Relaxed structures: SnGe2N4

Films of SnGe2N4 with (010) faces were cut to different thicknesses. Each has the bulk's composition, and bare surfaces. Indices refer to the conventional cell of the ordered crystal (P21/m). On the hexagonal axes of the simpler crystal in which Ge and Sn aren't told apart, (010) is of the type {0001}. The in-plane lattice was held at the bulk's, and all atoms relaxed.

SnGe2N4 (P21/m), relaxed in PBE (GPAW):
{"group": "P2_1/m", "cell": {"a": 8.368, "b": 3.227, "c": 8.429, "beta": 119.19}, "sites": [["Ge", "2e", 0.1617, 0.25, 0.7535], ["Ge", "2e", 0.2283, 0.25, 0.4079], ["N", "2e", 0.027, 0.75, 0.6937], ["N", "2e", 0.2945, 0.75, 0.3377], ["N", "2e", 0.3204, 0.25, 0.658], ["N", "2e", 0.3218, 0.25, 0.0031], ["Sn", "2e", 0.4048, 0.75, 0.1654]]}

The (010) surface of SnGe2N4 (P21/m), 4.8 Å film, relaxed in PBE (GPAW):
21
Lattice="8.429 -0.0041 0 -4.0771 7.3074 0 0 0 16.2206" pbc="T T F"
N 0.084 4.99 6.13
N 5.42 4.85 6.323
N 5.784 0.414 6.439
N 1.911 2.087 6.421
Sn 0.109 2.891 6.485
Ge -1.548 5.788 6.641
Ge 1.586 5.978 6.689
Ge 5.838 1.303 8.11
Ge 2.56 1.542 8.11
N 4.263 2.343 8.11
N -1.158 2.574 8.11
Sn 4.456 4.394 8.11
N 2.411 5.041 8.11
N -1.2 6.931 8.11
Ge 1.586 5.978 9.531
Ge -1.548 5.788 9.58
Sn 0.109 2.891 9.735
N 5.784 0.414 9.782
N 1.911 2.087 9.8
N 5.42 4.85 9.897
N 0.084 4.99 10.09

The (010) surface of SnGe2N4 (P21/m), 6.4 Å film, relaxed in PBE (GPAW):
28
Lattice="8.429 -0.0041 0 -4.0771 7.3074 0 0 0 17.8309" pbc="T T F"
N 5.633 4.741 6.249
N 0.133 5.018 6.167
N 1.902 2.327 6.431
N 5.624 0.351 6.471
Sn 0.049 2.972 6.599
Ge -1.466 5.818 6.716
Ge 1.616 5.934 6.823
Sn 4.511 4.36 7.898
Ge 5.8 1.281 8.046
Ge 2.543 1.604 7.995
N -1.152 2.433 8.149
N -1.443 7.018 8.121
N 4.26 2.342 8.229
N 2.624 5.18 8.162
N 0.092 4.961 9.602
N 5.795 0.285 9.71
N 1.728 2.124 9.669
N 5.504 4.87 9.682
Ge 1.809 5.7 9.836
Ge -1.448 6.022 9.785
Sn -0.159 2.943 9.933
Ge 2.736 1.37 11.008
Ge 5.817 1.485 11.115
Sn 4.303 4.331 11.232
N 2.45 4.976 11.4
N -1.272 6.952 11.36
N -1.281 2.563 11.582
N 4.219 2.286 11.664

The (010) surface of SnGe2N4 (P21/m), 8.1 Å film, relaxed in PBE (GPAW):
35
Lattice="8.429 -0.0041 0 -4.0771 7.3074 0 0 0 19.4412" pbc="T T F"
N 5.563 4.845 6.242
N 0.12 4.987 6.165
N 5.691 0.304 6.477
N 1.868 2.283 6.472
Sn -0.004 2.906 6.464
Ge -1.465 5.824 6.7
Ge 1.628 5.882 6.794
N -1.277 2.539 8.042
Sn 4.565 4.344 7.954
Ge 5.766 1.245 8.068
Ge 2.526 1.605 8.069
N 4.246 2.329 8.119
N 2.599 5.055 8.136
N -1.322 7.025 8.115
N 5.911 0.291 9.721
N 1.657 1.962 9.721
Sn -0.156 2.915 9.721
N 0.094 4.971 9.721
N 5.43 5.007 9.721
Ge 1.83 5.717 9.721
Ge -1.454 6.037 9.721
N 4.246 2.329 11.322
N 2.599 5.055 11.306
N -1.322 7.025 11.326
Ge 5.766 1.245 11.374
Ge 2.526 1.605 11.373
N -1.277 2.539 11.4
Sn 4.565 4.344 11.487
Ge 1.628 5.882 12.647
Ge -1.465 5.824 12.741
N 5.691 0.304 12.964
N 1.868 2.283 12.969
Sn -0.004 2.906 12.978
N 5.563 4.845 13.199
N 0.12 4.987 13.276
